Relaxed structures: NiAl3

Films of NiAl3 with (001) faces were cut to different thicknesses. Each has the bulk's composition, and bare surfaces. The in-plane lattice was held at the bulk's, and all atoms relaxed.

NiAl3 (Pnma), relaxed in r2SCAN (VASP):
{"group": "Pnma", "cell": {"a": 6.551, "b": 7.303, "c": 4.778}, "sites": [["Al", "4c", 0.0092, 0.75, 0.4159], ["Al", "8d", 0.171, 0.556, 0.8636], ["Ni", "4c", 0.1294, 0.25, 0.0552]]}

The (001) surface of NiAl3 (Pnma), 4.8 Å film, relaxed in r2SCAN (VASP):
16
Lattice="6.5499 0 0 0 7.3022 0 0 0 16.7144" pbc="T T F"
Al 2.989 1.826 7.018
Al 3.561 5.477 7.018
Al 5.332 0.517 7.205
Al 5.332 3.134 7.205
Al 1.218 4.168 7.205
Al 1.218 6.785 7.205
Ni 0.791 1.826 7.534
Ni 5.759 5.477 7.534
Ni 4.066 1.826 9.181
Ni 2.484 5.477 9.181
Al 2.057 0.517 9.51
Al 2.057 3.134 9.51
Al 4.493 4.168 9.51
Al 4.493 6.785 9.51
Al 6.264 1.826 9.697
Al 0.286 5.477 9.697

The (001) surface of NiAl3 (Pnma), 4.8 Å film, relaxed in PBEsol (VASP):
16
Lattice="6.5446 0 0 0 7.3182 0 0 0 16.7144" pbc="T T F"
Al 2.982 1.83 7.003
Al 3.563 5.489 7.004
Al 5.323 0.514 7.201
Al 5.323 3.145 7.201
Al 1.222 4.173 7.2
Al 1.222 6.804 7.2
Ni 0.783 1.83 7.543
Ni 5.762 5.489 7.543
Ni 4.055 1.83 9.172
Ni 2.49 5.489 9.172
Al 2.05 0.514 9.514
Al 2.05 3.145 9.514
Al 4.494 4.173 9.514
Al 4.494 6.804 9.514
Al 6.254 1.83 9.711
Al 0.291 5.489 9.711

The (001) surface of NiAl3 (Pnma), 7.2 Å film, relaxed in r2SCAN (VASP):
24
Lattice="6.5499 0 0 0 7.3022 0 0 0 19.1141" pbc="T T F"
Al 5.517 0.489 7.021
Al 5.517 3.162 7.021
Al 3.672 5.477 6.99
Al 1.389 4.16 7.312
Al 1.389 6.794 7.312
Ni 0.929 1.826 7.544
Al 3.219 1.826 7.481
Ni 5.865 5.477 7.558
Ni 2.54 5.477 9.256
Al 4.517 4.15 9.373
Al 4.517 6.804 9.373
Al 6.225 1.826 9.453
Al 2.033 0.499 9.741
Al 2.033 3.152 9.741
Al 0.324 5.477 9.661
Ni 4.01 1.826 9.859
Ni 0.685 1.826 11.556
Al 3.331 5.477 11.633
Ni 5.621 5.477 11.571
Al 5.161 0.508 11.802
Al 5.161 3.143 11.802
Al 2.878 1.826 12.124
Al 1.033 4.14 12.093
Al 1.033 6.814 12.093

The (001) surface of NiAl3 (Pnma), 7.2 Å film, relaxed in PBEsol (VASP):
24
Lattice="6.5446 0 0 0 7.3182 0 0 0 19.1141" pbc="T T F"
Al 3.737 5.489 6.922
Al 5.573 0.473 6.976
Al 5.573 3.186 6.976
Al 1.459 4.152 7.298
Al 1.459 6.826 7.298
Al 3.29 1.83 7.522
Ni 0.977 1.83 7.551
Ni 5.928 5.489 7.556
Ni 2.554 5.489 9.179
Al 4.524 4.143 9.331
Al 4.524 6.835 9.331
Al 6.205 1.83 9.424
Al 0.34 5.489 9.69
Al 2.02 0.484 9.783
Al 2.02 3.176 9.783
Ni 3.991 1.83 9.935
Ni 0.616 1.83 11.558
Al 3.254 5.489 11.592
Ni 5.567 5.489 11.563
Al 5.086 0.492 11.816
Al 5.086 3.167 11.816
Al 0.972 4.133 12.139
Al 0.972 6.845 12.139
Al 2.807 1.83 12.192

The (001) surface of NiAl3 (Pnma), 9.6 Å film, relaxed in r2SCAN (VASP):
32
Lattice="6.5499 0 0 0 7.3022 0 0 0 21.5137" pbc="T T F"
Al 3.605 5.477 6.915
Al 5.483 0.487 6.963
Al 5.483 3.164 6.963
Al 1.32 4.17 7.438
Al 1.32 6.783 7.438
Ni 0.873 1.826 7.52
Al 3.185 1.826 7.564
Ni 5.778 5.477 7.701
Al 4.37 4.111 9.23
Al 4.37 6.843 9.23
Al 6.182 1.826 9.41
Ni 2.407 5.477 9.367
Al 1.954 0.498 9.832
Al 1.954 3.153 9.832
Al 0.139 5.477 9.93
Ni 3.974 1.826 9.952
Ni 0.699 1.826 11.562
Al 3.414 5.477 11.584
Al 5.229 0.498 11.682
Al 5.229 3.153 11.682
Al 2.907 1.826 12.103
Ni 5.682 5.477 12.146
Al 1.095 4.111 12.283
Al 1.095 6.843 12.283
Ni 2.503 5.477 13.813
Ni 4.148 1.826 13.993
Al 6.46 1.826 13.95
Al 4.595 4.17 14.075
Al 4.595 6.783 14.075
Al 2.208 0.487 14.55
Al 2.208 3.164 14.55
Al 0.33 5.477 14.599

The (001) surface of NiAl3 (Pnma), 9.6 Å film, relaxed in PBEsol (VASP):
32
Lattice="6.5446 0 0 0 7.3182 0 0 0 21.5137" pbc="T T F"
Al 3.585 5.489 6.739
Al 5.442 0.47 6.753
Al 5.442 3.189 6.753
Ni 0.812 1.83 7.207
Al 1.295 4.139 7.493
Al 1.295 6.838 7.493
Al 3.138 1.83 7.599
Ni 5.762 5.489 7.635
Al 4.367 4.084 9.071
Al 4.367 6.893 9.071
Al 6.282 1.83 9.247
Ni 2.409 5.489 9.28
Al 2.023 0.436 10.008
Ni 4.012 1.83 9.968
Al 2.023 3.224 10.008
Al 0.102 5.489 9.959
Al 5.295 0.436 11.506
Ni 0.74 1.83 11.546
Al 5.295 3.224 11.506
Al 3.374 5.489 11.555
Ni 5.681 5.489 12.234
Al 3.01 1.83 12.267
Al 1.095 4.084 12.443
Al 1.095 6.893 12.443
Al 6.41 1.83 13.915
Ni 2.49 5.489 13.879
Al 4.567 4.139 14.021
Al 4.567 6.838 14.021
Ni 4.084 1.83 14.306
Al 2.17 0.47 14.761
Al 2.17 3.189 14.761
Al 0.312 5.489 14.774

The (001) surface of NiAl3 (Pnma), 12.0 Å film, relaxed in r2SCAN (VASP):
40
Lattice="6.5499 0 0 0 7.3022 0 0 0 23.9134" pbc="T T F"
Al 5.455 0.478 6.797
Al 5.455 3.173 6.797
Al 3.575 5.477 6.814
Ni 0.824 1.826 7.22
Al 3.143 1.826 7.642
Al 1.292 4.125 7.562
Ni 5.771 5.477 7.632
Al 1.292 6.829 7.562
Al 4.39 4.079 9.076
Al 4.39 6.874 9.076
Al 6.354 1.826 9.269
Ni 2.432 5.477 9.323
Ni 4.069 1.826 9.969
Al 0.114 5.477 9.979
Al 2.083 0.443 10.065
Al 2.083 3.208 10.065
Al 5.4 0.421 11.427
Al 5.4 3.23 11.427
Ni 0.828 1.826 11.628
Al 3.404 5.477 11.558
Ni 5.722 5.477 12.285
Al 3.146 1.826 12.356
Al 1.15 4.072 12.486
Al 1.15 6.881 12.486
Al 4.467 4.094 13.849
Al 4.467 6.86 13.849
Al 6.436 1.826 13.934
Ni 2.481 5.477 13.944
Ni 4.118 1.826 14.59
Al 0.196 5.477 14.644
Al 2.16 0.428 14.837
Al 2.16 3.223 14.837
Ni 0.779 1.826 16.281
Al 3.407 5.477 16.271
Al 5.258 0.474 16.351
Al 5.258 3.177 16.351
Ni 5.726 5.477 16.693
Al 2.975 1.826 17.099
Al 1.095 4.129 17.116
Al 1.095 6.825 17.116

The (001) surface of NiAl3 (Pnma), 12.0 Å film, relaxed in PBEsol (VASP):
40
Lattice="6.5446 0 0 0 7.3182 0 0 0 23.9134" pbc="T T F"
Al 5.43 0.469 6.745
Al 5.43 3.19 6.745
Al 3.541 5.489 6.771
Ni 0.802 1.83 7.147
Al 3.122 1.83 7.622
Al 1.269 4.121 7.564
Ni 5.747 5.489 7.603
Al 1.269 6.857 7.564
Al 4.384 4.08 9.042
Al 4.384 6.897 9.042
Al 6.377 1.83 9.236
Ni 2.427 5.489 9.296
Ni 4.07 1.83 9.941
Al 0.103 5.489 9.966
Al 2.088 0.427 10.091
Al 2.088 3.232 10.091
Al 5.399 0.412 11.394
Al 5.399 3.247 11.394
Al 3.382 5.489 11.549
Ni 0.828 1.83 11.63
Ni 5.717 5.489 12.283
Al 3.163 1.83 12.364
Al 1.145 4.071 12.519
Al 1.145 6.906 12.519
Al 4.456 4.086 13.822
Al 4.456 6.891 13.822
Al 6.442 1.83 13.948
Ni 2.474 5.489 13.972
Ni 4.117 1.83 14.617
Al 0.167 5.489 14.678
Al 2.16 0.421 14.871
Al 2.16 3.238 14.871
Al 5.275 0.462 16.35
Ni 0.798 1.83 16.311
Al 5.275 3.198 16.35
Al 3.423 5.489 16.291
Ni 5.743 5.489 16.766
Al 3.004 1.83 17.143
Al 1.115 4.128 17.169
Al 1.115 6.849 17.169
